Tetragonal Fe2ZrSn2 from first principles

Fe2ZrSn2 was built from Fe2ZrSi2 (I4/mmm) by replacing Si by Sn.

Structure relaxed by PBEsol in the program GPAW. Also run on that structure: r2SCAN (VASP) and AM05 (VASP). Relaxed separately: the machine-learned potential PET-OMat-S.

Computing times, on virtual CPUs of a shared Intel Xeon server
Method | k-points | One run
PBEsol (GPAW) | 10×10×10 | 4.4 min on 8 CPUs
AM05 (VASP) | 10×10×10 | not given
r2SCAN (VASP) | 10×10×10 | not given
PET-OMat-S | n/a | under 1 s on 1 CPU
One run is the wall time to compute the 5-atom cell from scratch, at fixed geometry with those k-points, plus any analysis of its bands, orbitals and charges, which differs between methods.

The cell's proportions changed by 31% as it relaxed. The density of states is a broadened average over interpolated bands, and can be 20% or more from the value at the Fermi level itself. Bulk Fe2ZrSn2 was computed with parallel spins. At its relaxed geometry under PBEsol, one antiparallel start ends about 315 meV per magnetic atom higher, and no other order was tried.

data_Fe2ZrSn2
_symmetry_space_group_name_H-M 'I4/mmm'
_symmetry_Int_Tables_number 139
_cell_length_a 3.844
_cell_length_b 3.844
_cell_length_c 12.26
_cell_angle_alpha 90
_cell_angle_beta 90
_cell_angle_gamma 90
loop_
_atom_site_label
_atom_site_fract_x
_atom_site_fract_y
_atom_site_fract_z
Sn1 0 0 0.388
Fe1 0 0.5 0.25
Zr1 0 0 0

Property | Method and value
Formation energy (eV/atom) | PBEsol gives 0.006, PET-OMat-S gives 0.070
Spin moment per atom (μB) | PBEsol gives 1.02, r2SCAN gives 1.10, AM05 gives 1.02
Volume per atom (Å³) | PBEsol gives 18.12, PET-OMat-S gives 18.93
Bulk modulus (GPa) | PET-OMat-S gives 106
Density of states at E_F (states/eV per atom) | PBEsol gives 0.79, r2SCAN gives 0.43, AM05 gives 0.86

It has no band gap in PBEsol, and the states at the Fermi level are mainly Fe d.

At 0 K, PET-OMat-S finds no imaginary vibration in a supercell of 40 atoms.